Computed properties of Pb2Cd2Sn2TeSe5 (Cm)

Pb2Cd2Sn2TeSe5 was built from PbCdSnTe3 (Cm; itself made from PbTe by substitution) by replacing 83.3% of the Te by Se in an ordered pattern.

How was it computed?
VASP relaxed the cell in PBEsol, with PBE PAW potentials (Se, Cd, Sn_d, Te, Pb_d), a 450 eV cutoff, Gaussian smearing of 0.02 eV. A copy was also relaxed with the machine-learned potential PET-OMat-S.

Computing times, on virtual CPUs of a shared server
Method | k-points | One run
PBEsol (VASP) | 6×3×6 | 4.8 min on 2 CPUs
PET-OMat-S | n/a | under 1 s on 1 CPU
One run is the wall time to compute the 12-atom cell from scratch, at fixed geometry with those k-points, plus any analysis of its bands, orbitals and charges, which differs between methods.

Where are the atoms?
{"space_group": "Cm (No. 8)", "abc_angstrom": [18.428, 4.227, 8.4], "angles": [90, 103.48, 90], "sites": [["Cd", "2a", 0.1624, 0, 0.0677], ["Cd", "2a", 0.4932, 0, 0.2444], ["Sn", "2a", 0.8366, 0, 0.9224], ["Sn", "2a", 0.167, 0, 0.592], ["Se", "2a", 0.0021, 0, 0.0145], ["Se", "2a", 0.6704, 0, 0.8517], ["Se", "2a", 0.3319, 0, 0.6725], ["Se", "2a", 0.0032, 0, 0.4844], ["Te", "2a", 0.6594, 0, 0.3167], ["Se", "2a", 0.3369, 0, 0.1635], ["Pb", "2a", 0.5001, 0, 0.7521], ["Pb", "2a", 0.837, 0, 0.4182]]}

What does the calculation predict?
Formation energy (eV/atom): PBEsol gives −0.438, PET-OMat-S gives −0.457
Volume per atom (Å³): PBEsol gives 26.52, PET-OMat-S gives 28.24
Bulk modulus (GPa): PET-OMat-S gives 37

It has no band gap in PBEsol.

What is known of its stability?
At 0 K, PET-OMat-S finds no imaginary vibration in a supercell of 24 atoms.